Monoclinic CdHg2Se3 from first principles

The starting structure is a calculated one from the Alexandria database (agm005664179).

Method
Structure relaxed by r2SCAN in our DFT code. Relaxed separately: PBEsol (our DFT code), the machine-learned potential PET-OMAD-S and the hybrid HSE06 (our DFT code).

Computing times, on virtual CPUs of a shared AMD EPYC server
Method | k-points | One run
r2SCAN (our DFT code) | 4×4×4 | 3.3 min on 1 CPU
r2SCAN (VASP) | 4×4×4 | not given
PBEsol (our DFT code) | 4×4×4 | 2 min on 1 CPU
r2SCAN+D3(BJ) (our DFT code) | 4×4×4 | 1.7 min on 2 CPUs
HSE06 (our DFT code) | 2×2×2 | 1.9 min on 1 CPU
PET-OMAD-S | n/a | under 1 s on 1 CPU
One run is the wall time to compute the 12-atom cell from scratch, at fixed geometry with those k-points, plus any analysis of its bands, orbitals and charges, which differs between methods. Semilocal runs correct the energies, forces and stresses of HSE06 (our DFT code) for a coarse k-mesh, and a single run's time leaves them out.

Structure
The crystal is monoclinic (Cc). Its primitive cell in extended XYZ format, in Å:
12
Lattice="-3.7758 -6.5401 -0.0002 -3.7758 6.5401 -0.0002 2.5245 0 -7.1236" pbc="T T T"
Se 1.254 -1.095 -6.233
Se -0.009 1.095 -2.672
Se -2.504 1.072 -6.216
Se -3.766 -1.072 -2.654
Se -3.762 3.259 -2.669
Se -2.5 -3.259 -6.231
Cd -2.515 1.09 -3.561
Cd -1.252 -1.09 -7.122
Hg -1.249 -5.453 -7.119
Hg -2.511 5.453 -3.557
Hg -2.512 -3.261 -3.553
Hg -1.25 3.261 -7.115

Cd has 4 Se at 2.65 to 2.66 Å; Hg has 4 Se at 2.68 Å.

Properties
Method | Formation energy (eV/atom) | Bulk modulus (GPa) | Shear modulus (GPa)
r2SCAN | −0.420 | n/a | n/a
PBEsol | −0.325 | 52 | 15
PET-OMAD-S | −0.318 | 50 | 14
HSE06 | −0.465 | n/a | n/a

Stability
At 0 K, PBEsol finds no imaginary vibration at the zone centre.